Relaxed structures: Mg2SiO4

Biaxial strain was applied to Mg2SiO4 in the (0001) plane. Positive strain is tensile. The atoms and the rest of the lattice relaxed, so that the only stress is the imposed one.

Mg2SiO4 (P-3m1), relaxed in rMS-RPBEl (VASP):
{"group": "P-3m1", "cell": {"a": 6.03, "c": 4.827}, "sites": [["Mg", "1a", 0, 0, 0], ["Mg", "3f", 0, 0.5, 0.5], ["O", "2d", "1/3", "2/3", 0.7364], ["O", "6i", 0.1891, 0.3782, 0.2236], ["Si", "2d", "1/3", "2/3", 0.0741]]}

Mg2SiO4 (P-3m1), relaxed in MS2 (VASP):
{"group": "P-3m1", "cell": {"a": 5.923, "c": 4.778}, "sites": [["Mg", "1a", 0, 0, 0], ["Mg", "3f", 0, 0.5, 0.5], ["O", "2d", "1/3", "2/3", 0.7332], ["O", "6i", 0.1879, 0.3757, 0.223], ["Si", "2d", "1/3", "2/3", 0.0718]]}

Mg2SiO4 (P-3m1), -0.8% biaxial strain in the (0001) plane, relaxed in HSE06 (VASP):
{"group": "P-3m1", "cell": {"a": 5.894, "c": 4.789}, "sites": [["Mg", "1a", 0, 0, 0], ["Mg", "3f", 0, 0.5, 0.5], ["O", "2d", "1/3", "2/3", 0.7355], ["O", "6i", 0.1878, 0.3756, 0.2231], ["Si", "2d", "1/3", "2/3", 0.0725]]}

Mg2SiO4 (P-3m1), -0.8% biaxial strain in the (0001) plane, relaxed in PBEsol (VASP):
{"group": "P-3m1", "cell": {"a": 5.892, "c": 4.806}, "sites": [["Mg", "1a", 0, 0, 0], ["Mg", "3f", 0, 0.5, 0.5], ["O", "2d", "1/3", "2/3", 0.7332], ["O", "6i", 0.1867, 0.3735, 0.2233], ["Si", "2d", "1/3", "2/3", 0.0714]]}

Mg2SiO4 (P-3m1), -0.8% biaxial strain in the (0001) plane, relaxed in r2SCAN (VASP):
{"group": "P-3m1", "cell": {"a": 5.878, "c": 4.788}, "sites": [["Mg", "1a", 0, 0, 0], ["Mg", "3f", 0, 0.5, 0.5], ["O", "2d", "1/3", "2/3", 0.7348], ["O", "6i", 0.1872, 0.3744, 0.2235], ["Si", "2d", "1/3", "2/3", 0.0722]]}

Mg2SiO4 (P-3m1), -0.8% biaxial strain in the (0001) plane, relaxed in rMS-RPBEl (VASP):
{"group": "P-3m1", "cell": {"a": 5.981, "c": 4.84}, "sites": [["Mg", "1a", 0, 0, 0], ["Mg", "3f", 0, 0.5, 0.5], ["O", "2d", "1/3", "2/3", 0.7369], ["O", "6i", 0.1883, 0.3766, 0.2236], ["Si", "2d", "1/3", "2/3", 0.0736]]}

Mg2SiO4 (P-3m1), -0.8% biaxial strain in the (0001) plane, relaxed in MS2 (VASP):
{"group": "P-3m1", "cell": {"a": 5.876, "c": 4.792}, "sites": [["Mg", "1a", 0, 0, 0], ["Mg", "3f", 0, 0.5, 0.5], ["O", "2d", "1/3", "2/3", 0.7339], ["O", "6i", 0.1871, 0.3741, 0.2232], ["Si", "2d", "1/3", "2/3", 0.0714]]}

Mg2SiO4 (P-3m1), -1.6% biaxial strain in the (0001) plane, relaxed in HSE06 (VASP):
{"group": "P-3m1", "cell": {"a": 5.846, "c": 4.803}, "sites": [["Mg", "1a", 0, 0, 0], ["Mg", "3f", 0, 0.5, 0.5], ["O", "2d", "1/3", "2/3", 0.7362], ["O", "6i", 0.187, 0.374, 0.2233], ["Si", "2d", "1/3", "2/3", 0.0721]]}

Mg2SiO4 (P-3m1), -1.6% biaxial strain in the (0001) plane, relaxed in PBEsol (VASP):
{"group": "P-3m1", "cell": {"a": 5.845, "c": 4.821}, "sites": [["Mg", "1a", 0, 0, 0], ["Mg", "3f", 0, 0.5, 0.5], ["O", "2d", "1/3", "2/3", 0.734], ["O", "6i", 0.1859, 0.3719, 0.2234], ["Si", "2d", "1/3", "2/3", 0.071]]}

Mg2SiO4 (P-3m1), -1.6% biaxial strain in the (0001) plane, relaxed in r2SCAN (VASP):
{"group": "P-3m1", "cell": {"a": 5.83, "c": 4.802}, "sites": [["Mg", "1a", 0, 0, 0], ["Mg", "3f", 0, 0.5, 0.5], ["O", "2d", "1/3", "2/3", 0.7355], ["O", "6i", 0.1864, 0.3728, 0.2237], ["Si", "2d", "1/3", "2/3", 0.0718]]}

Mg2SiO4 (P-3m1), -1.6% biaxial strain in the (0001) plane, relaxed in rMS-RPBEl (VASP):
{"group": "P-3m1", "cell": {"a": 5.933, "c": 4.854}, "sites": [["Mg", "1a", 0, 0, 0], ["Mg", "3f", 0, 0.5, 0.5], ["O", "2d", "1/3", "2/3", 0.7376], ["O", "6i", 0.1875, 0.375, 0.2237], ["Si", "2d", "1/3", "2/3", 0.0732]]}

Mg2SiO4 (P-3m1), -1.6% biaxial strain in the (0001) plane, relaxed in MS2 (VASP):
{"group": "P-3m1", "cell": {"a": 5.828, "c": 4.806}, "sites": [["Mg", "1a", 0, 0, 0], ["Mg", "3f", 0, 0.5, 0.5], ["O", "2d", "1/3", "2/3", 0.7347], ["O", "6i", 0.1863, 0.3725, 0.2234], ["Si", "2d", "1/3", "2/3", 0.0711]]}

Mg2SiO4 (P-3m1), -2.4% biaxial strain in the (0001) plane, relaxed in HSE06 (VASP):
{"group": "P-3m1", "cell": {"a": 5.799, "c": 4.817}, "sites": [["Mg", "1a", 0, 0, 0], ["Mg", "3f", 0, 0.5, 0.5], ["O", "2d", "1/3", "2/3", 0.737], ["O", "6i", 0.1862, 0.3724, 0.2234], ["Si", "2d", "1/3", "2/3", 0.0718]]}

Mg2SiO4 (P-3m1), -2.4% biaxial strain in the (0001) plane, relaxed in PBEsol (VASP):
{"group": "P-3m1", "cell": {"a": 5.797, "c": 4.836}, "sites": [["Mg", "1a", 0, 0, 0], ["Mg", "3f", 0, 0.5, 0.5], ["O", "2d", "1/3", "2/3", 0.7349], ["O", "6i", 0.1851, 0.3703, 0.2237], ["Si", "2d", "1/3", "2/3", 0.0707]]}

Mg2SiO4 (P-3m1), -2.4% biaxial strain in the (0001) plane, relaxed in r2SCAN (VASP):
{"group": "P-3m1", "cell": {"a": 5.783, "c": 4.817}, "sites": [["Mg", "1a", 0, 0, 0], ["Mg", "3f", 0, 0.5, 0.5], ["O", "2d", "1/3", "2/3", 0.7364], ["O", "6i", 0.1856, 0.3712, 0.2239], ["Si", "2d", "1/3", "2/3", 0.0715]]}

Mg2SiO4 (P-3m1), -2.4% biaxial strain in the (0001) plane, relaxed in rMS-RPBEl (VASP):
{"group": "P-3m1", "cell": {"a": 5.885, "c": 4.868}, "sites": [["Mg", "1a", 0, 0, 0], ["Mg", "3f", 0, 0.5, 0.5], ["O", "2d", "1/3", "2/3", 0.7382], ["O", "6i", 0.1867, 0.3734, 0.2238], ["Si", "2d", "1/3", "2/3", 0.0728]]}

Mg2SiO4 (P-3m1), -2.4% biaxial strain in the (0001) plane, relaxed in MS2 (VASP):
{"group": "P-3m1", "cell": {"a": 5.781, "c": 4.821}, "sites": [["Mg", "1a", 0, 0, 0], ["Mg", "3f", 0, 0.5, 0.5], ["O", "2d", "1/3", "2/3", 0.7356], ["O", "6i", 0.1855, 0.3709, 0.2236], ["Si", "2d", "1/3", "2/3", 0.0708]]}

Mg2SiO4 (P-3m1), -2.4% biaxial strain in the (0001) plane, other dimensions held, relaxed in HSE06 (VASP):
{"group": "P-3m1", "cell": {"a": 5.799, "c": 4.775}, "sites": [["Mg", "1a", 0, 0, 0], ["Mg", "3f", 0, 0.5, 0.5], ["O", "2d", "1/3", "2/3", 0.7351], ["O", "6i", 0.1861, 0.3722, 0.2234], ["Si", "2d", "1/3", "2/3", 0.0718]]}

Mg2SiO4 (P-3m1), -2.4% biaxial strain in the (0001) plane, other dimensions held, relaxed in PBEsol (VASP):
{"group": "P-3m1", "cell": {"a": 5.797, "c": 4.792}, "sites": [["Mg", "1a", 0, 0, 0], ["Mg", "3f", 0, 0.5, 0.5], ["O", "2d", "1/3", "2/3", 0.733], ["O", "6i", 0.185, 0.37, 0.2237], ["Si", "2d", "1/3", "2/3", 0.0707]]}

Mg2SiO4 (P-3m1), -2.4% biaxial strain in the (0001) plane, other dimensions held, relaxed in r2SCAN (VASP):
{"group": "P-3m1", "cell": {"a": 5.783, "c": 4.774}, "sites": [["Mg", "1a", 0, 0, 0], ["Mg", "3f", 0, 0.5, 0.5], ["O", "2d", "1/3", "2/3", 0.7345], ["O", "6i", 0.1855, 0.371, 0.2239], ["Si", "2d", "1/3", "2/3", 0.0715]]}

Mg2SiO4 (P-3m1), -2.4% biaxial strain in the (0001) plane, other dimensions held, relaxed in rMS-RPBEl (VASP):
{"group": "P-3m1", "cell": {"a": 5.885, "c": 4.827}, "sites": [["Mg", "1a", 0, 0, 0], ["Mg", "3f", 0, 0.5, 0.5], ["O", "2d", "1/3", "2/3", 0.7364], ["O", "6i", 0.1866, 0.3732, 0.2238], ["Si", "2d", "1/3", "2/3", 0.0728]]}

Mg2SiO4 (P-3m1), -2.4% biaxial strain in the (0001) plane, other dimensions held, relaxed in MS2 (VASP):
{"group": "P-3m1", "cell": {"a": 5.781, "c": 4.778}, "sites": [["Mg", "1a", 0, 0, 0], ["Mg", "3f", 0, 0.5, 0.5], ["O", "2d", "1/3", "2/3", 0.7337], ["O", "6i", 0.1854, 0.3707, 0.2236], ["Si", "2d", "1/3", "2/3", 0.0707]]}
